Crystal record: In2Ga4SbP5 (Cm)

In2Ga4SbP5 was built from InGa2P3 (Cmc21; itself made from GaP by substitution) by replacing 16.7% of the P by Sb in an ordered pattern.

How was it computed?
Structure relaxed by r2SCAN in our DFT code. Also run on that structure: the hybrid HSE06 (our DFT code). Relaxed separately: PBEsol (our DFT code).

Computing times, on virtual CPUs of a shared AMD EPYC server
Method | k-points | One run
r2SCAN (our DFT code) | 6×4×6 | 2 min on 1 CPU
r2SCAN (VASP) | 6×4×6 | not given
PBEsol (our DFT code) | 6×4×6 | 1.7 min on 1 CPU
LAK (VASP) | 6×4×6 | not given
B1WC (VASP) | 3×2×3 | not given
HSE06 (our DFT code) | 3×2×3 | 76 s on 1 CPU
One run is the wall time to compute the 12-atom cell from scratch, at fixed geometry with those k-points, plus any analysis of its bands, orbitals and charges, which differs between methods.

Spin-orbit coupling is left out of the properties listed below, though the crystal holds Sb. The formation energy's elemental references include orthorhombic P.

Where are the atoms?
The crystal is monoclinic (Cm). Its primitive cell in extended XYZ format, in Å:
12
Lattice="0 0 -4.0008 -6.6378 -0.0192 0 0.0306 10.5055 -2.0004" pbc="T T T"
Sb -2.382 0.988 -2
P -5.72 9.405 -4.001
P -2.406 4.868 -4.001
P -5.886 2.388 -4.001
P -2.604 8.068 -2
P -5.742 5.699 -2
Ga -6.445 1.186 -2
Ga -3.381 9.115 -4.001
Ga 0.005 4.677 -4.001
Ga -3.314 5.834 -2
In -3.366 2.537 -4.001
In -0.023 8.148 -2

What does the calculation predict?
Property | r2SCAN | HSE06 | PBEsol
Band gap (eV) | 0.17 | 0.56 | 0.00
Formation energy (eV/atom) | −0.363 | n/a | −0.240
Volume per atom (Å³) | 23.25 | n/a | 22.99

The r2SCAN gap is so narrow that the bands may be crossed or inverted.

What is known of its stability?
At 0 K, PBEsol finds a vibration that is very soft or unstable. Its r2SCAN energy of mixing from InGa2P3 and InGa2Sb3 in the Cmc21 structure is +48 meV/atom.